Relaxed structures: ScIn2AlO6

In ScIn2AlO6, one Sc atom in 4 was replaced by Ti, Sn or Pb. All runs used one cell of 40 atoms, in which the atoms and the lattice relaxed.

Ti substituting for Sc in ScIn2AlO6 (R3), 1 in 4, spin-polarized, relaxed in PBEsol (GPAW):
{"group": "R3", "cell": {"a": 10.529, "c": 14.111}, "sites": [["Al", "3a", 0, 0, 0.6521], ["Al", "9b", 0.1668, 0.8325, 0.9853], ["In", "3a", 0, 0, 0.1378], ["In", "3a", 0, 0, 0.864], ["In", "9b", 0.0003, 0.5009, 0.8654], ["In", "9b", 0.0022, 0.5007, 0.1409], ["O", "9b", 0.0007, 0.6425, 0.7441], ["O", "9b", 0.0209, 0.3523, 0.5868], ["O", "9b", 0.0219, 0.853, 0.5867], ["O", "9b", 0.0243, 0.1949, 0.0777], ["O", "9b", 0.144, 0.0007, 0.7435], ["O", "9b", 0.1464, 0.6684, 0.5869], ["O", "9b", 0.1609, 0.1414, 0.2538], ["O", "9b", 0.1768, 0.4884, 0.0733], ["Sc", "9b", 0.0009, 0.5009, 0.3542], ["Ti", "3a", 0, 0, 0.35]]}

Sn substituting for Sc in ScIn2AlO6 (R3), 1 in 4, relaxed in PBEsol (GPAW):
{"group": "R3", "cell": {"a": 10.591, "c": 14.153}, "sites": [["Al", "3a", 0, 0, 0.6517], ["Al", "9b", 0.0042, 0.5016, 0.652], ["In", "3a", 0, 0, 0.1346], ["In", "3a", 0, 0, 0.8634], ["In", "9b", 0.1657, 0.8306, 0.4747], ["In", "9b", 0.1657, 0.3337, 0.1987], ["O", "9b", 0.0005, 0.143, 0.7432], ["O", "9b", 0.002, 0.6426, 0.7439], ["O", "9b", 0.0215, 0.8528, 0.5863], ["O", "9b", 0.0226, 0.1932, 0.0771], ["O", "9b", 0.0229, 0.3535, 0.5864], ["O", "9b", 0.1479, 0.6688, 0.5869], ["O", "9b", 0.1642, 0.1439, 0.2536], ["O", "9b", 0.1667, 0.4784, 0.0762], ["Sc", "9b", 0.0022, 0.5015, 0.3539], ["Sn", "3a", 0, 0, 0.3515]]}

Pb substituting for Sc in ScIn2AlO6 (R3), 1 in 4, spin-polarized, relaxed in PBEsol (GPAW):
{"group": "R3", "cell": {"a": 10.65, "c": 14.036}, "sites": [["Al", "3a", 0, 0, 0.6504], ["Al", "9b", 0.0067, 0.5029, 0.6509], ["In", "3a", 0, 0, 0.1444], ["In", "3a", 0, 0, 0.863], ["In", "9b", 0.0021, 0.4989, 0.865], ["In", "9b", 0.1665, 0.8274, 0.4748], ["O", "9b", 0.0004, 0.6426, 0.7423], ["O", "9b", 0.002, 0.1429, 0.7422], ["O", "9b", 0.0203, 0.8517, 0.5841], ["O", "9b", 0.0211, 0.1846, 0.0758], ["O", "9b", 0.0248, 0.3544, 0.5856], ["O", "9b", 0.1455, 0.4553, 0.0777], ["O", "9b", 0.1502, 0.67, 0.5858], ["O", "9b", 0.1711, 0.1486, 0.2511], ["Pb", "3a", 0, 0, 0.37], ["Sc", "9b", 0.1662, 0.334, 0.6885]]}
